Relaxed structures: In2Ga3Sb5

One point defect at a time was put into In2Ga3Sb5: Ga vacancy (site 2 of 3); In vacancy (site 1 of 2); Sb vacancy (site 2 of 5). The perfect cell has 30 atoms. Its lattice was held, and the atoms relaxed.

In2Ga3Sb5 (P1), relaxed in r2SCAN:
30
Lattice="6.6873 3.8609 -0.0011 0.0004 7.7212 -0.0006 -0.0024 -2.575 18.2439" pbc="T T T"
Ga 0 0.001 0.076
Ga 2.229 3.861 0.075
Ga 4.458 7.722 0.074
Sb 0 0 2.732
Sb 2.229 3.861 2.732
Sb 4.458 7.721 2.731
Ga 0 2.573 3.568
Ga 4.458 2.573 3.567
Ga 2.229 6.434 3.567
Sb -0.001 2.573 6.219
Sb 4.457 2.573 6.219
Sb 2.228 6.433 6.219
In 2.228 1.286 7.282
In 0 5.146 7.282
In 4.458 5.147 7.282
Sb 2.228 1.287 10.109
Sb -0.001 5.147 10.109
Sb 4.457 5.148 10.108
Ga -0.001 0 10.941
Ga 2.228 3.861 10.94
Ga 4.457 7.721 10.94
Sb -0.002 -0.001 13.592
Sb 2.227 3.859 13.592
Sb 4.457 7.72 13.591
In -0.002 2.572 14.655
In 4.457 2.572 14.655
In 2.228 6.433 14.655
Sb -0.002 2.573 17.481
Sb 4.456 2.573 17.481
Sb 2.227 6.434 17.481

In2Ga3Sb5 (P1), relaxed in PBE:
30
Lattice="6.7748 3.9114 -0.0019 -0.0006 7.824 -0.001 -0.0038 -2.6103 18.455" pbc="T T T"
Ga 0 0.001 0.071
Ga 2.258 3.913 0.07
Ga 4.516 7.824 0.069
Sb -0.001 0 2.762
Sb 2.257 3.912 2.761
Sb 4.515 7.823 2.76
Ga -0.001 2.607 3.601
Ga 4.515 2.606 3.6
Ga 2.257 6.519 3.6
Sb -0.001 2.607 6.292
Sb 4.516 2.606 6.291
Sb 2.257 6.518 6.291
In 2.257 1.302 7.363
In -0.002 5.214 7.363
In 4.515 5.214 7.362
Sb 2.256 1.304 10.224
Sb -0.002 5.216 10.224
Sb 4.514 5.215 10.223
Ga -0.003 0 11.07
Ga 2.255 3.911 11.069
Ga 4.514 7.823 11.068
Sb -0.003 -0.002 13.756
Sb 2.255 3.909 13.755
Sb 4.513 7.821 13.754
In -0.004 2.605 14.828
In 4.513 2.605 14.827
In 2.254 6.517 14.827
Sb -0.004 2.607 17.689
Sb 4.513 2.606 17.688
Sb 2.254 6.519 17.688

A neutral Ga vacancy (site 2 of 3) in In2Ga3Sb5 (P1), 30-atom cell, spin-polarized, relaxed in r2SCAN:
29
Lattice="6.6873 3.8609 -0.0011 0.0004 7.7212 -0.0006 -0.0024 -2.575 18.2439" pbc="T T T"
Ga 2.226 3.855 0.035
Ga 0.003 7.716 0.035
Ga 4.458 7.704 0.045
Sb 0.008 0.006 2.736
Sb 2.221 3.867 2.736
Sb 4.458 7.716 2.749
Ga 0.005 2.573 3.618
Ga 4.458 2.585 3.601
Ga 2.224 6.434 3.617
Sb 4.458 2.59 6.286
Sb 2.236 6.458 6.296
Sb 6.681 6.458 6.296
In 2.231 1.31 7.417
In -0.001 5.17 7.416
In 4.458 5.173 7.427
Sb 2.327 1.249 10.259
Sb 4.457 5.246 10.28
Sb 6.587 8.971 10.257
Ga 0.012 0.007 10.935
Ga 2.215 3.868 10.934
Sb 4.456 7.688 12.991
Sb 0.005 -0.021 13.613
Sb 2.219 3.84 13.613
In 4.456 2.389 14.512
In 2.379 6.496 14.533
In 6.533 6.496 14.531
Sb 4.456 2.538 17.407
Sb 2.249 6.433 17.419
Sb 6.662 6.434 17.418

A neutral Ga vacancy (site 2 of 3) in In2Ga3Sb5 (P1), 30-atom cell, spin-polarized, relaxed in PBE:
29
Lattice="6.7748 3.9114 -0.0019 -0.0006 7.824 -0.001 -0.0038 -2.6103 18.455" pbc="T T T"
Ga 2.253 3.908 0.016
Ga 0.002 7.82 0.016
Ga 4.515 7.809 0.027
Sb 0.009 0.005 2.762
Sb 2.248 3.917 2.761
Sb 4.516 7.815 2.776
Ga 4.516 2.617 3.635
Ga 0.005 2.606 3.656
Ga 2.252 6.518 3.654
Sb -0.002 2.622 6.381
Sb 4.517 2.621 6.366
Sb 2.26 6.534 6.379
In 2.268 1.316 7.536
In 4.517 5.239 7.545
In 6.766 9.141 7.534
Sb 2.371 1.253 10.422
Sb 4.514 5.338 10.439
Sb 6.657 9.076 10.418
Ga 0.007 0.007 11.065
Ga 2.245 3.919 11.064
Sb 4.512 7.801 12.996
Sb 0.003 -0.018 13.778
Sb 2.246 3.895 13.777
In 4.511 2.388 14.674
In 2.443 6.606 14.687
In 6.581 6.604 14.685
Sb 4.512 2.571 17.604
Sb 2.278 6.521 17.611
Sb 6.745 6.521 17.61

A neutral In vacancy (site 1 of 2) in In2Ga3Sb5 (P1), 30-atom cell, spin-polarized, relaxed in r2SCAN:
29
Lattice="6.6873 3.8609 -0.0011 0.0004 7.7212 -0.0006 -0.0024 -2.575 18.2439" pbc="T T T"
Sb 0.011 0.002 2.671
Sb 2.228 3.852 2.673
Sb 4.446 7.723 2.67
Ga 4.459 2.573 3.525
Ga 2.229 6.433 3.549
Ga 6.685 6.434 3.525
Sb 4.46 2.574 6.208
Sb 2.228 6.434 6.243
Sb 6.683 6.434 6.207
In 2.228 1.304 7.341
In 4.469 5.141 7.343
In 6.675 9.002 7.342
Sb 2.228 1.308 10.19
Sb 4.473 5.138 10.189
Sb 6.671 8.999 10.188
Ga 0.024 -0.014 11.091
Ga 2.228 3.891 11.096
Ga 4.433 7.708 11.09
Sb 0.383 -0.231 13.747
Sb 4.073 7.491 13.746
Sb 2.228 4.323 13.751
In 0.003 2.572 14.486
In 4.453 2.572 14.486
Sb 2.226 6.435 17.261
Sb -0.002 2.569 17.398
Sb 4.454 2.569 17.397
Ga 2.226 1.248 18.207
Ga 0.033 5.163 18.202
Ga 4.42 5.163 18.201

A neutral In vacancy (site 1 of 2) in In2Ga3Sb5 (P1), 30-atom cell, spin-polarized, relaxed in PBE:
29
Lattice="6.7748 3.9114 -0.0019 -0.0006 7.824 -0.001 -0.0038 -2.6103 18.455" pbc="T T T"
Sb 0.012 0.002 2.689
Sb 2.256 3.9 2.691
Sb 4.501 7.826 2.686
Ga 4.517 2.607 3.554
Ga 2.256 6.516 3.58
Ga 6.77 6.519 3.553
Sb 4.519 2.61 6.28
Sb 2.257 6.52 6.317
Sb 6.77 6.522 6.279
In 2.257 1.324 7.435
In 4.528 5.21 7.44
In 6.761 9.122 7.438
Sb 2.258 1.331 10.323
Sb 4.534 5.208 10.324
Sb 6.757 9.12 10.322
Ga 0.029 -0.011 11.235
Ga 2.258 3.949 11.24
Ga 4.488 7.813 11.232
Sb 0.425 -0.257 13.935
Sb 2.256 4.419 13.939
Sb 4.09 7.568 13.931
In 0.001 2.603 14.646
In 4.511 2.605 14.645
Sb 2.25 6.515 17.396
Sb 4.508 2.597 17.597
Sb 6.769 6.509 17.596
Ga 2.251 1.247 18.395
Ga 0.037 5.232 18.39
Ga 4.465 5.231 18.388

A neutral Sb vacancy (site 2 of 5) in In2Ga3Sb5 (P1), 30-atom cell, relaxed in r2SCAN:
29
Lattice="6.6873 3.8609 -0.0011 0.0004 7.7212 -0.0006 -0.0024 -2.575 18.2439" pbc="T T T"
Ga 2.239 3.871 0.006
Ga 6.677 3.872 0.005
Ga 4.458 7.74 0.05
Sb 0.014 0.019 2.704
Sb 2.214 3.88 2.704
Sb 4.458 7.722 2.731
Ga 4.458 2.593 3.535
Ga 0.002 2.583 3.574
Ga 2.227 6.444 3.573
Sb 4.457 2.585 6.225
Sb 2.23 6.438 6.257
Sb 6.685 6.438 6.257
In 2.239 1.295 7.306
In 4.458 5.148 7.328
In 6.677 9.016 7.304
Sb 2.192 1.32 10.177
Sb 4.457 5.107 10.21
Sb 0.034 5.18 10.176
Ga 4.457 7.732 10.636
Ga 0.013 0.004 11.141
Ga 2.213 3.866 11.141
Sb 0.094 -0.044 13.78
Sb 2.132 3.821 13.779
In 4.455 2.081 14.504
In 2.797 6.6 14.525
In 6.121 6.596 14.526
Sb 4.455 2.578 17.396
Sb 2.259 6.451 17.401
Sb 6.653 6.451 17.402

A neutral Sb vacancy (site 2 of 5) in In2Ga3Sb5 (P1), 30-atom cell, relaxed in PBE:
29
Lattice="6.7748 3.9114 -0.0019 -0.0006 7.824 -0.001 -0.0038 -2.6103 18.455" pbc="T T T"
Ga 4.515 7.839 0.011
Sb 0.011 0.01 2.729
Sb 2.245 3.922 2.728
Sb 4.515 7.816 2.737
Ga 0.001 2.611 3.612
Ga 4.515 2.613 3.579
Ga 2.254 6.523 3.611
Sb 0 2.608 6.33
Sb 4.515 2.608 6.305
Sb 2.255 6.52 6.329
In 2.266 1.305 7.43
In 4.515 5.213 7.432
In 6.763 9.129 7.427
Sb 2.215 1.337 10.326
Sb 0.039 5.25 10.325
Sb 4.515 5.17 10.333
Ga 4.514 7.83 10.765
Ga 0.003 0.006 11.302
Ga 2.251 3.919 11.301
Sb 0.036 -0.021 13.972
Sb 2.217 3.896 13.972
In 4.511 2.044 14.633
In 2.791 6.767 14.644
In 6.241 6.761 14.644
Sb 4.512 2.596 17.57
Sb 2.274 6.527 17.576
Sb 6.749 6.527 17.577
Ga 2.268 1.299 18.45
Ga 6.756 1.299 18.448
